Relaxed structures: Sr4BiBr5

Films of Sr4BiBr5 were cut with (010) or (100) faces. Each has the bulk's composition, and bare surfaces. Indices refer to the conventional cell of the ordered crystal (C2/m). The in-plane lattice was held at the bulk's, and all atoms relaxed.

Sr4BiBr5 (C2/m), relaxed in r2SCAN+D4:
{"group": "C2/m", "cell": {"a": 19.611, "b": 4.674, "c": 8.877, "beta": 110.08}, "sites": [["Bi", "2a", 0, 0, 0], ["Br", "2c", 0, 0, 0.5], ["Br", "4i", 0.1683, 0.5, 0.8859], ["Br", "4i", 0.1734, 0.5, 0.3641], ["Sr", "4i", 0.0043, 0.5, 0.2555], ["Sr", "4i", 0.177, 0, 0.1414]]}

The (010) surface of Sr4BiBr5 (C2/m), 9.2 Å film, relaxed in HSE06:
40
Lattice="19.1164 -0.3501 0 -1.3831 8.9866 0 0 0 19.928" pbc="T T F"
Bi 8.867 4.318 5.949
Br 3.189 1.895 6.187
Br 14.544 6.741 6.187
Br 9.558 -0.175 6.468
Br 16.678 2.704 6.528
Br 1.055 5.932 6.528
Sr 5.876 3.436 6.75
Sr 11.857 5.2 6.75
Sr 0.52 2.819 7.301
Sr 17.214 5.818 7.301
Sr 15.807 0.094 8.318
Sr 9.454 2.125 8.291
Sr 8.279 6.511 8.291
Sr 1.926 8.542 8.318
Br 12.554 2.926 8.699
Br 5.18 5.71 8.699
Br 6.001 1.213 8.776
Br 11.732 7.424 8.776
Bi 0 0 8.894
Br -0.692 4.493 9.531
Br 9.558 -0.175 10.397
Bi 8.867 4.318 11.034
Br 15.43 1.042 11.229
Br 2.865 3.105 11.152
Br 14.868 5.531 11.152
Br 2.304 7.595 11.229
Sr 18.529 1.843 11.637
Sr 12.176 3.874 11.61
Sr 5.557 4.762 11.61
Sr -0.796 6.794 11.637
Sr 8.347 1.499 12.627
Sr 9.386 7.137 12.627
Sr 2.99 0.882 13.178
Sr 14.743 7.755 13.178
Br 11.305 1.264 13.4
Br 6.428 7.372 13.4
Br -0.692 4.493 13.46
Br 5.678 2.423 13.741
Br 12.056 6.213 13.741
Bi 0 0 13.979

The (010) surface of Sr4BiBr5 (C2/m), 9.2 Å film, relaxed in PBEsol:
40
Lattice="18.4977 0.0042 0 -1.1755 8.8132 0 0 0 19.928" pbc="T T F"
Bi 8.661 4.409 5.996
Br 3.203 1.734 6.252
Br 14.119 7.083 6.252
Br 9.249 0.002 6.441
Br 16.16 3.031 6.605
Br 1.162 5.786 6.605
Sr 5.724 3.437 6.875
Sr 11.598 5.38 6.875
Sr 0.603 2.741 7.382
Sr 16.72 6.076 7.382
Sr 9.302 2.241 8.296
Sr 8.02 6.577 8.296
Sr 15.149 0.552 8.376
Sr 2.173 8.266 8.376
Br 12.411 2.969 8.614
Br 4.911 5.848 8.614
Br 5.887 1.289 8.942
Br 11.435 7.529 8.942
Bi 0 0 8.993
Br -0.588 4.407 9.561
Br 9.249 0.002 10.367
Bi 8.661 4.409 10.935
Br 2.774 3.12 10.986
Br 14.548 5.697 10.986
Br 14.748 1.444 11.314
Br 2.574 7.373 11.314
Sr 17.857 2.172 11.632
Sr 12.01 3.861 11.552
Sr 5.313 4.956 11.552
Sr -0.535 6.645 11.632
Sr 8.058 1.667 12.546
Sr 9.264 7.15 12.546
Sr 2.937 0.972 13.053
Sr 14.385 7.846 13.053
Br 10.999 1.382 13.323
Br 6.323 7.435 13.323
Br -0.588 4.407 13.487
Br 5.458 2.674 13.676
Br 11.865 6.143 13.676
Bi 0 0 13.932

The (010) surface of Sr4BiBr5 (C2/m), 9.2 Å film, relaxed in r2SCAN:
40
Lattice="18.8244 -0.0762 0 -1.2346 8.9078 0 0 0 19.928" pbc="T T F"
Bi 8.795 4.416 5.95
Br 3.226 1.791 6.197
Br 14.364 7.041 6.197
Br 9.412 -0.038 6.426
Br 16.425 2.98 6.553
Br 1.165 5.852 6.553
Sr 5.814 3.477 6.758
Sr 11.775 5.355 6.758
Sr 0.581 2.771 7.329
Sr 17.009 6.061 7.329
Sr 9.402 2.236 8.286
Sr 8.188 6.596 8.286
Sr 15.445 0.444 8.358
Sr 2.144 8.387 8.358
Br 12.559 2.975 8.61
Br 5.031 5.857 8.61
Bi 0 0 8.943
Br 5.979 1.311 8.87
Br 11.611 7.52 8.87
Br -0.617 4.454 9.547
Br 9.412 -0.038 10.381
Bi 8.795 4.416 10.985
Br 2.816 3.104 11.058
Br 14.774 5.727 11.058
Br 15.06 1.365 11.318
Br 2.53 7.467 11.318
Sr 18.217 2.104 11.642
Sr 12.174 3.895 11.57
Sr 5.416 4.936 11.57
Sr -0.627 6.728 11.642
Sr 8.214 1.645 12.599
Sr 9.376 7.186 12.599
Sr 2.98 0.939 13.17
Sr 14.609 7.893 13.17
Br 11.195 1.36 13.375
Br 6.395 7.472 13.375
Br -0.617 4.454 13.502
Br 5.569 2.625 13.731
Br 12.021 6.207 13.731
Bi 0 0 13.978

The (100) surface of Sr4BiBr5 (C2/m), 9.2 Å film, relaxed in HSE06:
10
Lattice="4.675 0 0 0 9.0899 0 0 0 19.4581" pbc="T T F"
Br 0 1.266 6.509
Br 0 5.289 6.491
Sr 2.338 3.278 6.571
Sr 0 1.017 9.739
Bi 2.338 3.293 9.729
Sr 0 5.568 9.719
Br 2.338 7.838 9.729
Sr 2.338 3.308 12.888
Br 0 5.32 12.95
Br 0 1.296 12.967

The (100) surface of Sr4BiBr5 (C2/m), 9.2 Å film, relaxed in PBEsol:
10
Lattice="4.6197 0 0 0 8.8913 0 0 0 19.4581" pbc="T T F"
Br 0 1.212 6.569
Sr 2.31 3.205 6.604
Br 0 5.198 6.55
Sr 0 0.972 9.74
Bi 2.31 3.221 9.729
Sr 0 5.47 9.718
Br 2.31 7.667 9.729
Br 0 1.244 12.908
Sr 2.31 3.237 12.854
Br 0 5.23 12.889

The (100) surface of Sr4BiBr5 (C2/m), 9.2 Å film, relaxed in r2SCAN:
10
Lattice="4.676 0 0 0 8.9929 0 0 0 19.4581" pbc="T T F"
Br 0 1.222 6.52
Br 0 5.262 6.501
Sr 2.338 3.242 6.571
Sr 0 0.992 9.74
Bi 2.338 3.258 9.729
Sr 0 5.523 9.718
Br 2.338 7.754 9.729
Sr 2.338 3.274 12.887
Br 0 5.294 12.939
Br 0 1.253 12.957

The (100) surface of Sr4BiBr5 (C2/m), 9.2 Å film, relaxed in r2SCAN+D4:
10
Lattice="4.6746 0 0 0 8.8768 0 0 0 19.4581" pbc="T T F"
Br 0 1.179 6.529
Br 0 5.22 6.509
Sr 2.337 3.2 6.575
Sr 0 0.969 9.74
Bi 2.337 3.216 9.729
Sr 0 5.462 9.718
Br 2.337 7.654 9.729
Br 0 1.211 12.949
Sr 2.337 3.232 12.883
Br 0 5.252 12.929
